Magnetic moments of SmNdMn2Ni8 (Pmmm)

The starting structure is that of PrLaNi10 (Pmmm), with Pr replaced by Nd, the Ni on one of its sites replaced by Mn, and La replaced by Sm.

VASP relaxed the atoms and the lattice in PBE, with PBE PAW potentials (Mn_pv, Ni_pv, Nd_3, Sm_3), a 520 eV cutoff, Gaussian smearing of 0.1 eV and 7×5×2 k-points along the computed cell's own vectors. The spins are collinear and spin–orbit coupling is left out, so no moment has an orbital part. An atom's moment is the part within a sphere round it, so the atoms' moments needn't add up to the cell's. In a test, such moments on V to Ni lay typically 0.2 to 0.4 μB from measured ordered moments. In a test, a search of spin orders like the one below ended with antiparallel spins for three in four known antiferromagnets, and with parallel ones for seven in eight ferromagnets.

Computing times, on virtual CPUs of a shared Intel Xeon server
Method | k-points | Work | Runs | Total CPU time
PBE (VASP) | 7×5×2 | 1 cell of 24 atoms, relaxed | 8 | 15 h
A total includes any relaxation, mostly from another method's geometry, and further runs for band edges, spin states, other properties or references, whose cells and meshes can differ.

The 4f electrons of Nd are frozen in the core, as in Nd³⁺, so no computed moment includes theirs. By Hund's rules the free ion has 3.27 μB, from spin and orbit together, and a crystal's field can lower that. The 4f electrons of Sm are frozen in the core, as in Sm³⁺, so no computed moment includes theirs. By Hund's rules the free ion has 0.71 μB, from spin and orbit together, and a crystal's field can lower that. The PBE formation energy is against the pure elements, each relaxed by the same method, and has no fitted corrections. In a test on known compounds, such values lay typically 0.05 eV per atom from measured enthalpies, and over 0.18 in one case of ten. It doesn't show whether the crystal is stable against other compounds.

Property | Method and value
Net spin moment of the 24-atom cell, without the 4f electrons of Nd and Sm | PBE gives 0.00 μB
Formation energy | PBE gives −0.224 eV/atom
Volume | PBE gives 14.43 Å³ per atom

In PBE the state given has antiparallel spins that cancel, and no gap or one of under 0.1 eV. Its spins started with sizes of 4 μB on Mn and 1.5 μB on some of the Ni. The cell was doubled to hold this order. The crystal was first relaxed from a start with parallel spins, and two other patterns of signs were then tried at that geometry. The lower lay 2 meV per atom of Mn or Ni below the first state, so it was relaxed in its turn and is the one given. The first had parallel spins, with a net moment of 18.69 μB for this cell. So small a difference leaves the true order open. The relaxation kept the symmetry of the atoms and their starting spins. Any distortions of under 0.02 Å were then averaged out.

The crystal is orthorhombic (Pmmm). Its 24-atom cell in extended XYZ format, in Å:
24
Lattice="3.9502 0 0 0 5.033 0 0 0 17.4242" pbc="T T T"
Mn 0 2.516 7.232
Mn 0 2.516 1.48
Mn 0 2.516 15.944
Mn 0 2.516 10.192
Ni 0 0 2.915
Ni 0 0 5.797
Ni 1.975 0 4.356
Ni 1.975 2.516 0
Ni 1.975 1.227 2.171
Ni 1.975 3.806 6.541
Ni 1.975 3.806 2.171
Ni 1.975 1.227 6.541
Ni 0 0 11.627
Ni 0 0 14.509
Ni 1.975 0 13.068
Ni 1.975 2.516 8.712
Ni 1.975 1.227 10.883
Ni 1.975 3.806 15.254
Ni 1.975 3.806 10.883
Ni 1.975 1.227 15.254
Nd 0 2.516 4.356
Nd 0 2.516 13.068
Sm 0 0 0
Sm 0 0 8.712

Spin moments in μB, without the 4f electrons of Nd and Sm, in the same order of atoms:
PBE: 3.23 −3.23 −3.23 3.23 −0.16 0.16 0.00 −0.52 −0.34 0.34 −0.34 0.34 0.16 −0.16 0.00 0.52 0.34 −0.34 0.34 −0.34 0.00 0.00 0.05 −0.05